Relaxed structures: Pt

A uniaxial stress strained pure Pt along [001]. Positive strain is tensile. The atoms and the rest of the lattice relaxed, so that the only stress is the imposed one.

Pt (Fm-3m), relaxed in BLYP (Quantum ESPRESSO):
{"group": "Fm-3m", "cell": {"a": 4.046}, "sites": [["Pt", "4a", 0, 0, 0]]}

Pt (Fm-3m), relaxed in LAK (VASP):
{"group": "Fm-3m", "cell": {"a": 4.006}, "sites": [["Pt", "4a", 0, 0, 0]]}

Pt (Fm-3m), -1.2% uniaxial strain along [001], relaxed in r2SCAN (VASP):
{"group": "I4/mmm", "cell": {"a": 2.804, "c": 3.896}, "sites": [["Pt", "2a", 0, 0, 0]]}

Pt (Fm-3m), -1.2% uniaxial strain along [001], relaxed in PBEsol (ABINIT):
{"group": "I4/mmm", "cell": {"a": 2.79, "c": 3.878}, "sites": [["Pt", "2a", 0, 0, 0]]}

Pt (Fm-3m), -1.2% uniaxial strain along [001], relaxed in BLYP (Quantum ESPRESSO):
{"group": "I4/mmm", "cell": {"a": 2.876, "c": 3.998}, "sites": [["Pt", "2a", 0, 0, 0]]}

Pt (Fm-3m), -1.2% uniaxial strain along [001], relaxed in LAK (VASP):
{"group": "I4/mmm", "cell": {"a": 2.848, "c": 3.958}, "sites": [["Pt", "2a", 0, 0, 0]]}

Pt (Fm-3m), -2.4% uniaxial strain along [001], relaxed in r2SCAN (VASP):
{"group": "I4/mmm", "cell": {"a": 2.819, "c": 3.849}, "sites": [["Pt", "2a", 0, 0, 0]]}

Pt (Fm-3m), -2.4% uniaxial strain along [001], relaxed in PBEsol (ABINIT):
{"group": "I4/mmm", "cell": {"a": 2.806, "c": 3.831}, "sites": [["Pt", "2a", 0, 0, 0]]}

Pt (Fm-3m), -2.4% uniaxial strain along [001], relaxed in BLYP (Quantum ESPRESSO):
{"group": "I4/mmm", "cell": {"a": 2.893, "c": 3.949}, "sites": [["Pt", "2a", 0, 0, 0]]}

Pt (Fm-3m), -2.4% uniaxial strain along [001], relaxed in LAK (VASP):
{"group": "I4/mmm", "cell": {"a": 2.864, "c": 3.91}, "sites": [["Pt", "2a", 0, 0, 0]]}

Pt (Fm-3m), -3.6% uniaxial strain along [001], relaxed in r2SCAN (VASP):
{"group": "I4/mmm", "cell": {"a": 2.835, "c": 3.802}, "sites": [["Pt", "2a", 0, 0, 0]]}

Pt (Fm-3m), -3.6% uniaxial strain along [001], relaxed in PBEsol (ABINIT):
{"group": "I4/mmm", "cell": {"a": 2.822, "c": 3.784}, "sites": [["Pt", "2a", 0, 0, 0]]}

Pt (Fm-3m), -3.6% uniaxial strain along [001], relaxed in BLYP (Quantum ESPRESSO):
{"group": "I4/mmm", "cell": {"a": 2.909, "c": 3.901}, "sites": [["Pt", "2a", 0, 0, 0]]}

Pt (Fm-3m), -3.6% uniaxial strain along [001], relaxed in LAK (VASP):
{"group": "I4/mmm", "cell": {"a": 2.881, "c": 3.861}, "sites": [["Pt", "2a", 0, 0, 0]]}

Pt (Fm-3m), -3.6% uniaxial strain along [001], other dimensions held, relaxed in r2SCAN (VASP):
{"group": "I4/mmm", "cell": {"a": 2.789, "c": 3.802}, "sites": [["Pt", "2a", 0, 0, 0]]}

Pt (Fm-3m), -3.6% uniaxial strain along [001], other dimensions held, relaxed in PBEsol (ABINIT):
{"group": "I4/mmm", "cell": {"a": 2.776, "c": 3.784}, "sites": [["Pt", "2a", 0, 0, 0]]}

Pt (Fm-3m), -3.6% uniaxial strain along [001], other dimensions held, relaxed in BLYP (Quantum ESPRESSO):
{"group": "I4/mmm", "cell": {"a": 2.861, "c": 3.901}, "sites": [["Pt", "2a", 0, 0, 0]]}

Pt (Fm-3m), -3.6% uniaxial strain along [001], other dimensions held, relaxed in LAK (VASP):
{"group": "I4/mmm", "cell": {"a": 2.832, "c": 3.861}, "sites": [["Pt", "2a", 0, 0, 0]]}
